Relaxed structures: Al3GaSb4

Hydrostatic pressure was applied to Al3GaSb4. The atoms and the lattice relaxed at each pressure.

Al3GaSb4 (P-43m), at 1.5 GPa, relaxed in PBE (VASP):
{"group": "P-43m", "cell": {"a": 6.168}, "sites": [["Al", "3d", 0, 0, 0.5], ["Ga", "1b", 0.5, 0.5, 0.5], ["Sb", "4e", 0.2501, 0.2501, 0.2501]]}

Al3GaSb4 (P-43m), at 3 GPa, relaxed in PBE (VASP):
{"group": "P-43m", "cell": {"a": 6.115}, "sites": [["Al", "3d", 0, 0, 0.5], ["Ga", "1b", 0.5, 0.5, 0.5], ["Sb", "4e", 0.2502, 0.2502, 0.2502]]}

Al3GaSb4 (P-43m), at 6 GPa, relaxed in PBE (VASP):
{"group": "P-43m", "cell": {"a": 6.026}, "sites": [["Al", "3d", 0, 0, 0.5], ["Ga", "1b", 0.5, 0.5, 0.5], ["Sb", "4e", 0.2503, 0.2503, 0.2503]]}
